Relaxed structures: BaSrTiO4

Films of BaSrTiO4 with (100) faces were cut to different thicknesses. Each has the bulk's composition, and bare surfaces. The in-plane lattice was held at the bulk's, and all atoms relaxed.

The (100) surface of BaSrTiO4 (I4mm), 3.9 Å film, relaxed in PBEsol (Quantum ESPRESSO):
14
Lattice="3.9331 0 0 0 12.9199 0 0 0 14.9693" pbc="T T F"
O 0 12.809 5.976
Ba 1.967 2.026 6.187
Sr 1.967 10.854 6.64
O 1.967 4.547 6.928
O 0 6.503 7.014
Ti 1.967 6.482 7.205
O 1.967 8.458 7.171
Ti 0 0.022 7.765
O 0 1.998 7.798
O 1.967 0.043 7.955
O 0 11.007 8.041
Sr 0 4.394 8.329
Ba 0 8.486 8.782
O 1.967 6.349 8.994

The (100) surface of BaSrTiO4 (I4mm), 5.9 Å film, relaxed in PBEsol (Quantum ESPRESSO):
21
Lattice="3.9331 0 0 0 12.9199 0 0 0 16.9386" pbc="T T F"
Ba 1.967 1.987 6.548
O 0 6.426 6.451
O 0 12.812 6.504
Ti 1.967 6.477 6.603
O 1.967 8.427 6.587
O 1.967 4.486 6.732
Sr 1.967 11.017 6.699
Ti 0 0 8.469
O 0 2.005 8.469
Sr 0 4.679 8.469
O 1.967 6.481 8.469
Ba 0 8.334 8.469
O 0 10.924 8.469
O 1.967 12.895 8.469
O 1.967 4.486 10.207
Sr 1.967 11.017 10.239
Ti 1.967 6.477 10.336
Ba 1.967 1.987 10.39
O 1.967 8.427 10.351
O 0 12.812 10.435
O 0 6.426 10.488

The (100) surface of BaSrTiO4 (I4mm), 7.9 Å film, relaxed in PBEsol (Quantum ESPRESSO):
28
Lattice="3.9331 0 0 0 12.9199 0 0 0 18.9078" pbc="T T F"
O 0 12.772 6.284
Ba 1.967 2.018 6.402
O 0 6.457 6.674
Sr 1.967 10.91 6.667
Ti 1.967 6.502 6.838
O 1.967 8.435 6.782
O 1.967 4.52 6.864
O 0 2.006 8.124
Ti 0 12.892 8.138
O 0 10.932 8.281
O 1.967 12.891 8.256
Sr 0 4.65 8.428
Ba 0 8.357 8.62
O 1.967 6.478 8.678
O 0 0.018 10.23
Ba 1.967 1.897 10.288
Sr 1.967 11.11 10.48
O 1.967 4.472 10.627
O 0 6.431 10.652
Ti 1.967 6.432 10.77
O 1.967 8.466 10.783
O 0 10.98 12.044
Ti 0 0.042 12.07
O 0 1.975 12.126
Sr 0 4.45 12.241
O 1.967 12.917 12.233
Ba 0 8.478 12.506
O 1.967 6.312 12.624

The (100) surface of BaSrTiO4 (I4mm), 9.8 Å film, relaxed in PBEsol (Quantum ESPRESSO):
35
Lattice="3.9331 0 0 0 12.9199 0 0 0 20.8771" pbc="T T F"
Ba 1.967 1.973 6.508
O 0 6.422 6.48
O 0 12.772 6.469
Ti 1.967 6.487 6.641
O 1.967 8.417 6.627
O 1.967 4.478 6.759
Sr 1.967 10.985 6.758
O 0 2.004 8.307
Ti 0 0.002 8.374
Sr 0 4.647 8.367
O 1.967 12.899 8.446
O 1.967 6.453 8.494
Ba 0 8.353 8.485
O 0 10.953 8.466
O 0 0.019 10.439
Ba 1.967 1.916 10.439
O 1.967 4.492 10.439
O 0 6.404 10.439
Ti 1.967 6.41 10.439
O 1.967 8.487 10.439
Sr 1.967 11.144 10.439
O 1.967 6.453 12.383
Ba 0 8.353 12.392
O 0 10.953 12.411
O 1.967 12.899 12.432
Ti 0 0.002 12.503
Sr 0 4.647 12.51
O 0 2.004 12.57
O 1.967 4.478 14.118
Sr 1.967 10.985 14.119
Ti 1.967 6.487 14.236
O 1.967 8.417 14.25
Ba 1.967 1.973 14.369
O 0 6.422 14.397
O 0 12.772 14.408
